Orthorhombic Co2PtAl4 from first principles

Co2PtAl4 was modelled from Co2PtNi4 (Imm2; itself made from Ni by substitution) by replacing Ni by Al.

How was it computed?
PBEsol: plane-wave DFT, gave the structure
HSE06: hybrid DFT, at the PBEsol geometry
SevenNet-l3i5: machine-learned potential, relaxed for itself
r2SCAN: meta-GGA DFT, relaxed for itself

Computing times, on virtual CPUs of a shared AMD EPYC server
Method | k-points | One run
PBEsol | 14×14×14 | 3.1 min on 1 CPU
r2SCAN | 14×14×14 | 2.6 min on 1 CPU
HSE06 | 11×11×11 | 89 s on 12 CPUs
SevenNet-l3i5 | n/a | under 1 s on 1 CPU
PBEsol+DMFT (w2dynamics) | 12×12×12 | not given
One run is the wall time to compute the 7-atom cell from scratch, at fixed geometry with those k-points, plus any analysis of its bands, orbitals and charges, which differs between methods. DMFT's k-points and times are for primitive cells, which can have fewer atoms, and one run covers its bands and all the iterations of its loop.

The properties listed below are for a state with no moment on Co. HSE06 tends to make a metal's bands too wide and its moments too large, so a GGA is often nearer to measurement. The density of states is a broadened average over interpolated bands, and can be 20% or more from the value at the Fermi level itself.

Where are the atoms?
data_Co2PtAl4
_symmetry_space_group_name_H-M 'Imm2'
_symmetry_Int_Tables_number 44
_cell_length_a 2.789
_cell_length_b 3.543
_cell_length_c 18.679
_cell_angle_alpha 90
_cell_angle_beta 90
_cell_angle_gamma 90
loop_
_atom_site_label
_atom_site_fract_x
_atom_site_fract_y
_atom_site_fract_z
Co1 0 0 0.8435
Co2 0 0 0.5801
Al1 0 0 0.9968
Al2 0 0 0.2974
Al3 0 0 0.7146
Al4 0 0 0.1345
Pt1 0 0 0.4331

What is known of its stability?
At 0 K, SevenNet-l3i5 finds it unstable, with imaginary vibration at the zone centre (down to 41i cm⁻¹).

What does the calculation predict?
Property | PBEsol | HSE06 | SevenNet-l3i5 | r2SCAN
Formation energy (eV/atom) | −0.411 | n/a | −0.451 | −0.364
Volume per atom (Å³) | 13.18 | n/a | 13.87 | 13.21
Density of states at E_F (states/eV per atom) | 0.49 | 0.24 | n/a | 0.44

It has no band gap in PBEsol, and the states at the Fermi level are mainly Co d and Al p. It has none in HSE06 either. Dynamical mean-field theory (PBEsol+DMFT in w2dynamics; U = 7.3 eV and J = 0.88 eV on Co d) describes the paramagnet at 600 K. Such results depend on U and J. The paramagnet is a Fermi liquid. It has a mass enhancement of 1.3 and no large unscreened d moment.